Relaxed structures: Bi2Se3

The amount of Cl in a sheet of strained Bi2Se3 was varied, by putting it in place of one Se atom (6-fold site) in cells of 35, 20 and 10 atoms. In each cell the atoms relaxed at a fixed lattice.

A sheet of Bi2Se3, under +1% of biaxial strain in its plane, relaxed in PBE (VASP):
5
Lattice="4.2211 0 0 -2.1106 3.6556 0 0 0 19.99" pbc="T T F"
Se 2.111 1.219 6.508
Bi 0 2.437 8.056
Se 0 0 9.995
Bi 2.111 1.219 11.934
Se 0 2.437 13.482

Cl substituting for Se (6-fold site) in a sheet of Bi2Se3, under +1% of biaxial strain in its plane, 4.76% Cl, relaxed in PBE (VASP):
35
Lattice="-10.5528 3.6556 0 2.1106 -10.9668 0 0 0 19.99" pbc="T T F"
Se -0.012 -9.747 6.501
Se -6.325 -6.082 6.501
Se -2.111 -6.093 6.526
Se -8.438 -2.459 6.51
Se -4.204 -2.423 6.51
Se 0.005 -2.448 6.501
Se -6.353 1.226 6.51
Bi -8.44 -4.819 7.979
Bi -2.16 -1.244 7.979
Bi -8.395 2.407 7.979
Bi -2.098 -8.516 8.07
Bi -4.215 -4.892 8.07
Bi -0.018 -4.87 8.07
Bi -6.332 -1.219 8.11
Se -4.217 -7.297 9.997
Se -0.014 -7.315 9.997
Se -2.1 -3.666 9.997
Se -6.342 -3.645 9.993
Se -8.428 0.004 9.993
Se -4.225 -0.014 9.993
Cl 0 0 9.995
Bi -2.111 -6.093 11.88
Bi -8.424 -2.441 11.92
Bi -4.227 -2.419 11.92
Bi -6.344 1.205 11.92
Bi -0.047 -9.718 12.011
Bi -6.282 -6.067 12.011
Bi -0.002 -2.492 12.011
Se -2.09 -8.537 13.48
Se -8.448 -4.863 13.489
Se -4.238 -4.888 13.48
Se -0.004 -4.852 13.48
Se -6.332 -1.219 13.464
Se -2.117 -1.229 13.489
Se -8.43 2.436 13.489

Cl substituting for Se (6-fold site) in a sheet of Bi2Se3, under +1% of biaxial strain in its plane, 8.33% Cl, spin-polarized, relaxed in PBE (VASP):
20
Lattice="8.4422 0 0 -4.2211 7.3112 0 0 0 19.99" pbc="T T F"
Se 2.111 1.219 6.524
Se 6.331 1.219 6.524
Se 0 4.874 6.517
Se 4.221 4.874 6.524
Bi 0 2.467 8.017
Bi -2.085 6.078 8.017
Bi 2.085 6.078 8.017
Bi 4.221 2.437 8.092
Cl 0 0 9.995
Se 4.221 0 9.995
Se -2.111 3.656 9.995
Se 2.111 3.656 9.995
Bi 0 4.874 11.898
Bi 2.136 1.233 11.973
Bi 6.306 1.233 11.973
Bi 4.221 4.844 11.973
Se 0 2.438 13.466
Se 4.221 2.437 13.474
Se -2.11 6.092 13.466
Se 2.11 6.092 13.466

Cl substituting for Se (6-fold site) in a sheet of Bi2Se3, under +1% of biaxial strain in its plane, 16.7% Cl, relaxed in PBE (VASP):
10
Lattice="0 7.3112 0 -4.2211 0 0 0 0 19.99" pbc="T T F"
Se -2.111 1.22 6.52
Se 0 4.863 6.529
Bi -2.111 6.071 7.969
Bi 0 2.458 8.051
Cl 0 0 9.995
Se -2.111 3.656 9.995
Bi 0 4.853 11.939
Bi -2.111 1.241 12.021
Se 0 2.449 13.461
Se -2.111 6.091 13.47
